Computed properties of Ti4Se7Te (P3m1)

Ti4Se7Te was modelled from Pt4Se7Te (P3m1; itself made from PtSe2 by substitution) by replacing Pt by Ti.

Our DFT code relaxed the cell in r2SCAN+D3(BJ), with our DFT code's soft PAW datasets, plane waves to 500 eV, Gaussian smearing of 0.1 eV. That geometry also served for N12 (VASP). A copy was also relaxed with the hybrid HSE06+D3(BJ) (our DFT code) and rVV10 (our DFT code).

Computing times, on virtual CPUs of a shared AMD EPYC server
Method | k-points | One run
r2SCAN+D3(BJ) (our DFT code) | 9×9×2 | 2.3 min on 1 CPU
r2SCAN+D3(BJ) (VASP) | 9×9×2 | not given
rVV10 (our DFT code) | 9×9×2 | 92 s on 1 CPU
N12 (VASP) | 9×9×2 | not given
r2SCAN+SOC (our DFT code) | 9×9×2 | 3.1 min on 2 CPUs
HSE06+D3(BJ) (our DFT code) | 9×9×2 | 2.1 min on 8 CPUs
One run is the wall time to compute the 12-atom cell from scratch, at fixed geometry with those k-points, plus any analysis of its bands, orbitals and charges, which differs between methods.

The cell's proportions changed by 29% as it relaxed. HSE06+D3(BJ) (our DFT code): In tests on layered crystals, this functional made a layer's own lattice about 1% too small, and put the layers about 3% too close. HSE06+D3(BJ) tends to make a metal's bands too wide and its moments too large, so a GGA is often nearer to measurement. N12 is a nonseparable gradient functional of the Minnesota family, fitted to molecules and solids. The density of states is a broadened average over interpolated bands, and can be 20% or more from the value at the Fermi level itself.

The crystal is trigonal (P3m1). Its primitive cell in extended XYZ format, in Å:
12
Lattice="3.5536 0 0 -1.7768 3.0775 0 0 0 24.6344" pbc="T T T"
Se 0 0 4.718
Se 1.777 1.026 1.726
Se 0 0 10.754
Se 1.777 1.026 7.749
Se 0 0 16.791
Se 1.777 1.026 13.784
Se 1.777 1.026 19.823
Te 0 0 23.054
Ti 0 2.052 0.28
Ti 0 2.052 6.238
Ti 0 2.052 12.269
Ti 0 2.052 18.304

Method | Formation energy (eV/atom) | Volume per atom (Å³) | Density of states within 0.4 eV of E_F (states/eV per atom)
r2SCAN+D3(BJ) | −1.242 | 22.45 | 0.35
HSE06+D3(BJ) | −1.226 | 20.75 | 0.22
rVV10 | −1.028 | 23.17 | 0.45
N12 | n/a | n/a | 0.45

It has no band gap in r2SCAN+D3(BJ), and the states at the Fermi level are mainly Ti d. It has none in HSE06+D3(BJ) either. The tight-binding model GFN1-xTB has no result, as it relaxes the crystal to another structure.